Computed properties of Cu2HfSSe2 (C2/m)

The starting structure is a calculated one from the Open Quantum Materials Database.

Structure relaxed by HSE06 in a DFT program. Relaxed separately: r2SCAN and the machine-learned potential PET-MAD-S 1.6+D3(BJ).

Computing times, on virtual CPUs of a shared AMD EPYC server
Method | k-points | One run
HSE06 | 6×4×6 | 92 s on 8 CPUs
r2SCAN | 6×4×6 | 1.9 min on 2 CPUs
r2SCAN+D3(BJ) | 6×4×6 | 88 s on 1 CPU
HISS | 4×3×4 | 1.7 min on 4 CPUs
PET-MAD-S 1.6+D3(BJ) | n/a | under 1 s on 1 CPU
One run is the wall time to compute the 12-atom cell from scratch, at fixed geometry with those k-points, plus any analysis of its bands, orbitals and charges, which differs between methods. Semilocal runs correct the energies, forces and stresses of HISS for a coarse k-mesh, and a single run's time leaves them out.

The formation energy's elemental references include the S8 molecule.

Property | Method and value
Band gap (eV) | HSE06 gives 1.54, r2SCAN gives 0.82
Formation energy (eV/atom) | HSE06 gives −0.953, r2SCAN gives −0.920, PET-MAD-S 1.6+D3(BJ) gives −0.927
Volume per atom (Å³) | HSE06 gives 20.60, r2SCAN gives 20.22, PET-MAD-S 1.6+D3(BJ) gives 19.69
Bulk modulus (GPa) | PET-MAD-S 1.6+D3(BJ) gives 60
Harmonic-mean electron mass (m_e) | r2SCAN gives 0.915
Harmonic-mean hole mass (m_e) | r2SCAN gives 0.77

In HSE06 the gap is indirect. PBEsol in a DFT program disagrees on the harmonic-mean hole mass, giving 0.40 m_e.

At 0 K, PBEsol in a DFT program finds no imaginary vibration at the zone centre.

data_Cu2HfSSe2
_symmetry_space_group_name_H-M 'C2/m'
_symmetry_Int_Tables_number 12
_cell_length_a 18.866
_cell_length_b 3.838
_cell_length_c 6.86
_cell_angle_alpha 90
_cell_angle_beta 95.44
_cell_angle_gamma 90
loop_
_atom_site_label
_atom_site_fract_x
_atom_site_fract_y
_atom_site_fract_z
S1 0.0878 0 0.8633
Cu1 0.0395 0 0.1688
Cu2 0.2932 0 0.5533
Se1 0.2452 0 0.2136
Se2 0.5802 0 0.3598
Hf1 0.6454 0 0.0505